Relaxed structures: TaNb5AsP5

In TaNb5AsP5, one As atom in 4 was replaced by Se, Te or Pb. All runs used one cell of 48 atoms, in which the atoms and the lattice relaxed.

TaNb5AsP5 (P1), relaxed in r2SCAN:
48
Lattice="-6.7163 -0.0008 0.0002 3.3574 -6.7147 0.0008 1.6783 -1.6809 17.2347" pbc="T T T"
P -1.68 -6.716 1.86
P 1.678 -6.715 1.86
P -1.68 -3.358 1.86
P 1.678 -3.358 1.86
Nb -3.359 -5.036 2.785
Nb -0.001 -5.036 2.785
Nb -3.358 -1.679 2.785
Nb 0 -1.678 2.784
As -1.68 -5.039 4.789
As 1.679 -5.038 4.789
As -5.037 -1.681 4.789
As -1.679 -1.681 4.789
Nb -0.001 -6.717 5.824
Nb 3.357 -6.717 5.824
Nb -3.359 -3.36 5.824
Nb 0 -3.36 5.824
P -3.36 -5.038 7.72
P -0.001 -5.038 7.72
P -3.359 -1.681 7.72
P -0.001 -1.68 7.72
Nb -1.681 -6.717 8.659
Nb 1.678 -6.716 8.659
Nb -1.68 -3.359 8.659
Nb 1.678 -3.359 8.659
P -0.001 -6.716 10.569
P 3.357 -6.715 10.569
P -3.359 -3.359 10.568
P -0.001 -3.358 10.568
Nb -1.68 -5.038 11.509
Nb 1.678 -5.038 11.509
Nb -5.038 -1.681 11.509
Nb -1.68 -1.681 11.509
P -1.68 -6.716 13.417
P 1.678 -6.716 13.417
P -1.68 -3.359 13.416
P 1.678 -3.358 13.416
Nb -3.359 -5.037 14.361
Nb -0.001 -5.037 14.361
Nb -3.359 -1.68 14.36
Nb -0.001 -1.679 14.36
P -1.68 -5.039 16.265
P 1.678 -5.038 16.265
P -5.038 -1.681 16.265
P -1.68 -1.681 16.264
Ta -0.001 -6.718 17.198
Ta 3.357 -6.717 17.197
Ta -3.359 -3.361 17.197
Ta -0.001 -3.36 17.197

TaNb5AsP5 (P1), relaxed in PBEsol:
48
Lattice="-6.6891 -0.0009 -0.0003 3.3437 -6.6743 0.0013 1.6729 -1.6715 16.9755" pbc="T T T"
P -1.674 -6.676 1.839
P 1.671 -6.675 1.84
P -1.673 -3.338 1.839
P 1.671 -3.338 1.839
Nb -3.345 -5.007 2.74
Nb 0 -5.007 2.74
Nb -3.344 -1.67 2.739
Nb 0 -1.67 2.74
As -1.673 -5.008 4.722
As 1.672 -5.008 4.722
As -5.017 -1.671 4.721
As -1.672 -1.671 4.722
Nb -0.001 -6.677 5.737
Nb 3.344 -6.677 5.737
Nb -3.345 -3.34 5.736
Nb 0 -3.34 5.736
P -3.345 -5.008 7.612
P -0.001 -5.008 7.612
P -3.345 -1.671 7.611
P 0 -1.67 7.612
Nb -1.673 -6.676 8.531
Nb 1.672 -6.676 8.531
Nb -1.672 -3.339 8.53
Nb 1.672 -3.339 8.531
P 0 -6.675 10.415
P 3.344 -6.675 10.415
P -3.344 -3.338 10.414
P 0 -3.338 10.414
Nb -1.672 -5.008 11.33
Nb 1.672 -5.007 11.33
Nb -5.017 -1.671 11.329
Nb -1.672 -1.67 11.329
P -1.672 -6.676 13.217
P 1.672 -6.676 13.217
P -1.672 -3.339 13.216
P 1.672 -3.338 13.216
Nb -3.344 -5.007 14.137
Nb 0 -5.007 14.137
Nb -3.344 -1.67 14.137
Nb 0.001 -1.669 14.137
P -1.672 -5.009 16.016
P 1.673 -5.009 16.016
P -5.016 -1.672 16.015
P -1.672 -1.672 16.016
Ta 0 -6.679 16.931
Ta 3.344 -6.678 16.931
Ta -3.344 -3.342 16.93
Ta 0 -3.341 16.93

TaNb5AsP5 (P1), relaxed in HSE06:
48
Lattice="-6.6654 -0.0001 0 3.3326 -6.6759 -0.0014 1.6663 -1.6654 17.1666" pbc="T T T"
P -1.666 -6.674 1.861
P 1.666 -6.674 1.861
P -1.666 -3.336 1.861
P 1.666 -3.336 1.861
Nb -3.333 -5.004 2.784
Nb -0.001 -5.004 2.784
Nb -3.333 -1.666 2.785
Nb -0.001 -1.666 2.785
As -1.667 -5.006 4.776
As 1.666 -5.006 4.776
As -4.999 -1.668 4.777
As -1.667 -1.668 4.777
Nb -0.001 -6.675 5.804
Nb 3.332 -6.675 5.804
Nb -3.333 -3.337 5.805
Nb -0.001 -3.337 5.805
P -3.333 -5.006 7.691
P 0 -5.006 7.691
P -3.333 -1.668 7.691
P 0 -1.668 7.691
Nb -1.667 -6.676 8.624
Nb 1.666 -6.676 8.624
Nb -1.667 -3.338 8.625
Nb 1.666 -3.338 8.625
P 0 -6.674 10.518
P 3.333 -6.674 10.518
P -3.333 -3.336 10.519
P 0 -3.336 10.519
Nb -1.667 -5.006 11.453
Nb 1.666 -5.006 11.453
Nb -5 -1.668 11.454
Nb -1.667 -1.668 11.454
P -1.666 -6.675 13.352
P 1.667 -6.675 13.352
P -1.666 -3.337 13.353
P 1.667 -3.337 13.353
Nb -3.332 -5.007 14.295
Nb 0.001 -5.007 14.295
Nb -3.332 -1.669 14.296
Nb 0.001 -1.669 14.296
P -1.666 -5.001 16.191
P 1.667 -5.001 16.191
P -4.999 -1.663 16.192
P -1.666 -1.663 16.192
Ta 0 -6.67 17.131
Ta 3.333 -6.67 17.131
Ta -3.332 -3.332 17.131
Ta 0.001 -3.332 17.131

Se substituting for As in TaNb5AsP5 (P1), 1 in 4, relaxed in r2SCAN:
48
Lattice="-6.7174 -0.0004 0.0018 3.3583 -6.7067 -0.0047 1.6747 -1.667 17.2523" pbc="T T T"
P 1.678 -6.708 1.848
P 1.678 -3.351 1.85
P -1.681 -6.706 1.852
P -1.681 -3.353 1.853
Nb -3.354 -5.031 2.78
Nb -0.008 -5.032 2.78
Nb -3.36 -1.678 2.791
Nb -0.001 -1.678 2.79
As -1.681 -5.025 4.795
Se 1.678 -5.024 4.797
As -5.039 -1.67 4.8
As -1.68 -1.673 4.799
Nb -0.006 -6.706 5.842
Nb 3.363 -6.707 5.842
Nb -3.354 -3.345 5.845
Nb -0.006 -3.346 5.844
P -3.359 -5.026 7.737
P -0.006 -5.026 7.736
P -3.362 -1.672 7.737
P -0.003 -1.672 7.735
Nb -1.682 -6.706 8.665
Nb 1.676 -6.703 8.663
Nb 1.676 -3.352 8.665
Nb -1.682 -3.349 8.666
P -0.003 -6.699 10.577
P 3.356 -6.699 10.576
P -3.361 -3.346 10.58
P -0.002 -3.345 10.579
Nb -1.681 -5.023 11.517
Nb 1.677 -5.023 11.517
Nb -5.04 -1.67 11.52
Nb -1.681 -1.67 11.519
P -1.684 -6.7 13.422
P 1.674 -6.699 13.421
P -1.684 -3.346 13.424
P 1.674 -3.346 13.423
Nb -3.363 -5.025 14.366
Nb -0.004 -5.025 14.364
Nb -3.363 -1.672 14.367
Nb -0.005 -1.671 14.367
P -1.683 -5.02 16.272
P 1.674 -5.02 16.272
P -5.042 -1.667 16.275
P -1.684 -1.667 16.274
Ta -0.004 -6.697 17.212
Ta 3.355 -6.697 17.208
Ta -3.363 -3.344 17.213
Ta -0.004 -3.343 17.212

Se substituting for As in TaNb5AsP5 (P1), 1 in 4, relaxed in PBEsol:
48
Lattice="-6.6747 -0.0008 0.0001 3.3366 -6.6685 -0.0045 1.6681 -1.6557 17.037" pbc="T T T"
P -1.67 -6.668 1.835
P 1.668 -6.671 1.831
P -1.67 -3.335 1.838
P 1.668 -3.331 1.833
Nb -3.336 -5.003 2.746
Nb -0.002 -5.004 2.746
Nb -3.338 -1.669 2.755
Nb 0 -1.668 2.755
As -1.669 -4.995 4.738
Se 1.668 -4.995 4.74
As -5.006 -1.657 4.743
As -1.669 -1.665 4.743
Nb -0.003 -6.664 5.767
Nb 3.338 -6.664 5.767
Nb -3.336 -3.328 5.769
Nb -0.002 -3.329 5.769
P -3.335 -4.997 7.646
P -0.005 -4.997 7.646
P -3.338 -1.663 7.643
P -0.001 -1.662 7.642
Nb -1.67 -6.668 8.552
Nb 1.668 -6.664 8.551
Nb -1.669 -3.329 8.554
Nb 1.668 -3.331 8.553
P -0.001 -6.659 10.448
P 3.336 -6.659 10.448
P -3.338 -3.326 10.45
P 0 -3.324 10.45
Nb -1.669 -4.994 11.368
Nb 1.668 -4.993 11.369
Nb -5.006 -1.659 11.371
Nb -1.669 -1.659 11.371
P -1.67 -6.661 13.255
P 1.667 -6.66 13.254
P -1.67 -3.326 13.256
P 1.668 -3.326 13.257
Nb -3.338 -4.996 14.177
Nb -0.001 -4.995 14.177
Nb -3.338 -1.661 14.179
Nb -0.001 -1.66 14.179
P -1.669 -4.99 16.066
P 1.668 -4.99 16.066
P -5.006 -1.655 16.068
P -1.669 -1.655 16.068
Ta -0.001 -6.657 16.994
Ta 3.336 -6.657 16.991
Ta -3.338 -3.323 16.993
Ta -0.001 -3.323 16.993

Se substituting for As in TaNb5AsP5 (P1), 1 in 4, relaxed in HSE06:
48
Lattice="-6.6848 0 0.0008 3.3424 -6.6641 -0.0022 1.6692 -1.6615 17.1226" pbc="T T T"
P 1.671 -6.666 1.848
P -1.672 -6.664 1.854
P -1.672 -3.333 1.855
P 1.671 -3.331 1.85
Nb -3.339 -4.999 2.773
Nb -0.005 -5 2.773
Nb -3.343 -1.667 2.78
Nb -0.001 -1.666 2.779
As -1.672 -4.995 4.77
Se 1.671 -4.995 4.769
As -5.014 -1.659 4.77
As -1.672 -1.666 4.769
Nb -0.004 -6.663 5.797
Nb 3.345 -6.664 5.797
Nb -3.34 -3.327 5.798
Nb -0.003 -3.327 5.797
P -3.342 -4.996 7.682
P -0.003 -4.996 7.681
P -3.343 -1.664 7.678
P -0.001 -1.664 7.678
Nb -1.672 -6.663 8.596
Nb 1.67 -6.661 8.594
Nb -1.672 -3.326 8.596
Nb 1.67 -3.333 8.597
P -0.002 -6.661 10.494
P 3.343 -6.661 10.493
P -3.343 -3.329 10.494
P -0.001 -3.329 10.495
Nb -1.672 -4.994 11.421
Nb 1.671 -4.994 11.42
Nb -5.014 -1.663 11.421
Nb -1.672 -1.662 11.422
P -1.673 -6.661 13.318
P 1.67 -6.661 13.318
P -1.673 -3.329 13.319
P 1.669 -3.329 13.319
Nb -3.345 -4.995 14.256
Nb -0.002 -4.996 14.255
Nb -3.344 -1.663 14.255
Nb -0.002 -1.663 14.256
P -1.672 -4.994 16.146
P 1.669 -4.994 16.146
P -5.015 -1.662 16.148
P -1.673 -1.662 16.148
Ta -0.002 -6.66 17.086
Ta 3.341 -6.66 17.084
Ta -3.344 -3.327 17.086
Ta -0.002 -3.329 17.085

Te substituting for As in TaNb5AsP5 (P1), 1 in 4, relaxed in r2SCAN:
48
Lattice="-6.7398 -0.0007 0.0005 3.3692 -6.7226 -0.0043 1.6834 -1.6701 17.3132" pbc="T T T"
P -1.686 -6.744 1.825
P 1.684 -6.726 1.823
P 1.684 -3.357 1.826
P -1.686 -3.339 1.827
Nb -3.326 -5.043 2.714
Nb -0.045 -5.043 2.717
Nb -3.37 -1.683 2.785
Nb 0 -1.681 2.786
As -1.685 -5.036 4.796
Te 1.684 -5.036 4.807
As -5.055 -1.71 4.816
As -1.686 -1.641 4.815
Nb -0.06 -6.761 5.906
Nb 3.428 -6.761 5.904
Nb -3.311 -3.316 5.907
Nb -0.06 -3.315 5.907
P -3.361 -5.038 7.778
P -0.012 -5.038 7.778
P -3.37 -1.676 7.81
P -0.001 -1.677 7.811
Nb -1.687 -6.721 8.723
Nb 1.684 -6.711 8.716
Nb -1.687 -3.359 8.724
Nb 1.684 -3.368 8.718
P -0.001 -6.713 10.63
P 3.368 -6.713 10.63
P -3.372 -3.354 10.633
P 0 -3.354 10.633
Nb -1.686 -5.035 11.569
Nb 1.684 -5.034 11.566
Nb -5.056 -1.674 11.569
Nb -1.685 -1.673 11.568
P -1.686 -6.715 13.469
P 1.682 -6.715 13.469
P -1.687 -3.353 13.471
P 1.683 -3.352 13.471
Nb -3.372 -5.036 14.409
Nb -0.001 -5.035 14.407
Nb -3.371 -1.675 14.41
Nb -0.002 -1.675 14.41
P -1.686 -5.031 16.313
P 1.682 -5.031 16.313
P -5.055 -1.669 16.316
P -1.687 -1.669 16.316
Ta 3.368 -6.711 17.25
Ta -3.371 -3.353 17.249
Ta -0.001 -3.349 17.249
Ta -0.002 -6.712 17.251

Te substituting for As in TaNb5AsP5 (P1), 1 in 4, relaxed in PBEsol:
48
Lattice="-6.6969 -0.0007 -0.0002 3.3477 -6.684 -0.0044 1.6746 -1.6594 17.0968" pbc="T T T"
P -1.675 -6.706 1.808
P 1.673 -6.688 1.808
P -1.675 -3.322 1.81
P 1.674 -3.339 1.811
Nb -3.307 -5.016 2.684
Nb -0.041 -5.015 2.684
Nb -3.348 -1.673 2.751
Nb 0 -1.672 2.751
As -1.674 -5.006 4.738
Te 1.674 -5.005 4.754
As -5.022 -1.702 4.757
As -1.674 -1.627 4.757
Nb -0.06 -6.721 5.829
Nb 3.407 -6.721 5.829
Nb -3.289 -3.295 5.831
Nb -0.06 -3.294 5.832
P -3.337 -5.008 7.685
P -0.013 -5.008 7.685
P -3.348 -1.666 7.72
P 0 -1.666 7.72
Nb -1.675 -6.681 8.61
Nb 1.674 -6.671 8.603
Nb -1.675 -3.339 8.612
Nb 1.674 -3.348 8.605
P 0.001 -6.674 10.5
P 3.347 -6.673 10.5
P -3.349 -3.334 10.502
P 0.001 -3.334 10.503
Nb -1.674 -5.005 11.419
Nb 1.674 -5.005 11.418
Nb -5.022 -1.664 11.419
Nb -1.674 -1.662 11.418
P -1.674 -6.676 13.301
P 1.674 -6.676 13.302
P -1.674 -3.334 13.303
P 1.674 -3.333 13.304
Nb -3.349 -5.007 14.22
Nb 0 -5.006 14.22
Nb -3.348 -1.665 14.222
Nb 0 -1.664 14.223
P -1.673 -5.002 16.106
P 1.673 -5.001 16.107
P -5.021 -1.659 16.109
P -1.675 -1.659 16.109
Ta 0 -6.673 17.031
Ta 3.348 -6.672 17.03
Ta -3.348 -3.334 17.029
Ta 0 -3.328 17.03

Pb substituting for As in TaNb5AsP5 (P1), 1 in 4, relaxed in r2SCAN:
48
Lattice="-6.7555 -0.0005 -0.0031 3.3773 -6.7252 0.0034 1.6966 -1.6861 17.3198" pbc="T T T"
P -1.686 -6.759 1.823
P 1.69 -6.715 1.841
P 1.69 -3.367 1.84
P -1.687 -3.324 1.823
Nb -3.31 -5.043 2.682
Nb -0.063 -5.043 2.686
Nb -3.376 -1.679 2.777
Nb 0.002 -1.679 2.779
As -1.687 -5.046 4.771
Pb 1.691 -5.049 4.789
As -5.063 -1.764 4.814
As -1.687 -1.604 4.817
Nb -0.096 -6.786 5.913
Nb 3.475 -6.786 5.914
Nb -3.282 -3.309 5.907
Nb -0.095 -3.307 5.907
P -3.367 -5.047 7.763
P -0.005 -5.047 7.764
P -3.374 -1.686 7.823
P 0.005 -1.686 7.825
Nb -1.687 -6.722 8.749
Nb 1.693 -6.715 8.743
Nb -1.686 -3.37 8.747
Nb 1.692 -3.378 8.743
P 0.003 -6.729 10.646
P 3.383 -6.728 10.648
P -3.374 -3.367 10.644
P 0.004 -3.368 10.646
Nb -1.687 -5.049 11.581
Nb 1.691 -5.05 11.578
Nb -5.064 -1.687 11.578
Nb -1.687 -1.686 11.578
P -1.68 -6.731 13.487
P 1.696 -6.73 13.487
P -1.681 -3.367 13.486
P 1.696 -3.367 13.486
Nb -3.371 -5.05 14.422
Nb 0.007 -5.049 14.423
Nb -3.37 -1.687 14.422
Nb 0.007 -1.686 14.424
P -1.68 -5.047 16.322
P 1.696 -5.047 16.323
P -5.057 -1.687 16.32
P -1.682 -1.686 16.322
Ta -3.372 -3.371 17.247
Ta 0.006 -3.361 17.247
Ta 0.006 -6.728 17.25
Ta 3.383 -6.727 17.254

Pb substituting for As in TaNb5AsP5 (P1), 1 in 4, relaxed in PBEsol:
48
Lattice="-6.7265 -0.0007 -0.0029 3.3625 -6.6742 0.0039 1.6889 -1.6747 17.0982" pbc="T T T"
P -1.68 -6.71 1.805
P 1.682 -6.665 1.824
P -1.68 -3.3 1.805
P 1.683 -3.344 1.823
Nb -3.296 -5.007 2.647
Nb -0.064 -5.005 2.651
Nb -3.362 -1.668 2.743
Nb 0.002 -1.668 2.745
As -1.68 -5.01 4.714
Pb 1.683 -5.011 4.736
As -5.042 -1.757 4.758
As -1.68 -1.587 4.761
Nb -0.1 -6.735 5.84
Nb 3.463 -6.734 5.841
Nb -3.264 -3.284 5.835
Nb -0.099 -3.283 5.836
P -3.348 -5.009 7.675
P -0.009 -5.009 7.676
P -3.36 -1.673 7.731
P 0.005 -1.673 7.733
Nb -1.679 -6.674 8.638
Nb 1.686 -6.665 8.629
Nb 1.685 -3.352 8.629
Nb -1.679 -3.343 8.636
P 0.003 -6.677 10.514
P 3.367 -6.677 10.515
P -3.359 -3.343 10.512
P 0.004 -3.343 10.513
Nb -1.679 -5.011 11.431
Nb 1.684 -5.011 11.427
Nb -5.042 -1.674 11.424
Nb -1.679 -1.673 11.424
P -1.674 -6.681 13.316
P 1.688 -6.68 13.316
P -1.674 -3.342 13.314
P 1.689 -3.342 13.314
Nb -3.357 -5.011 14.23
Nb 0.007 -5.01 14.231
Nb -3.356 -1.674 14.228
Nb 0.007 -1.673 14.23
P -1.673 -5.011 16.108
P 1.687 -5.011 16.109
P -5.036 -1.676 16.106
P -1.676 -1.676 16.107
Ta 0.005 -6.68 17.022
Ta 3.368 -6.68 17.025
Ta -3.358 -3.349 17.019
Ta 0.006 -3.337 17.019

Pb substituting for As in TaNb5AsP5 (P1), 1 in 4, relaxed in HSE06:
48
Lattice="-6.701 0 -0.0001 3.3504 -6.6879 0.0009 1.6755 -1.6741 17.2557" pbc="T T T"
P -1.676 -6.72 1.83
P 1.674 -6.681 1.846
P 1.674 -3.353 1.845
P -1.676 -3.311 1.828
Nb -3.29 -5.016 2.691
Nb -0.062 -5.015 2.692
Nb -3.352 -1.672 2.775
Nb 0.001 -1.671 2.775
As -1.676 -5.018 4.753
Pb 1.675 -5.021 4.784
As -5.026 -1.751 4.789
As -1.676 -1.598 4.79
Nb -0.094 -6.752 5.873
Nb 3.444 -6.753 5.873
Nb -3.257 -3.284 5.869
Nb -0.094 -3.285 5.868
P -3.339 -5.018 7.731
P -0.008 -5.017 7.731
P -3.348 -1.674 7.783
P 0.001 -1.674 7.784
Nb -1.673 -6.687 8.708
Nb 1.677 -6.678 8.695
Nb 1.677 -3.36 8.697
Nb -1.673 -3.345 8.703
P 0.001 -6.686 10.605
P 3.353 -6.685 10.605
P -3.35 -3.347 10.603
P 0.004 -3.347 10.604
Nb -1.673 -5.017 11.548
Nb 1.677 -5.016 11.544
Nb -5.024 -1.672 11.542
Nb -1.673 -1.673 11.544
P -1.677 -6.688 13.437
P 1.674 -6.688 13.435
P -1.677 -3.344 13.435
P 1.674 -3.345 13.435
Nb -3.351 -5.016 14.369
Nb 0 -5.016 14.37
Nb -3.351 -1.673 14.367
Nb 0 -1.672 14.367
P -1.676 -5.017 16.259
P 1.672 -5.018 16.26
P -5.026 -1.675 16.259
P -1.678 -1.674 16.259
Ta -0.001 -6.69 17.201
Ta 3.349 -6.689 17.204
Ta -3.352 -3.349 17.198
Ta -0.001 -3.341 17.199
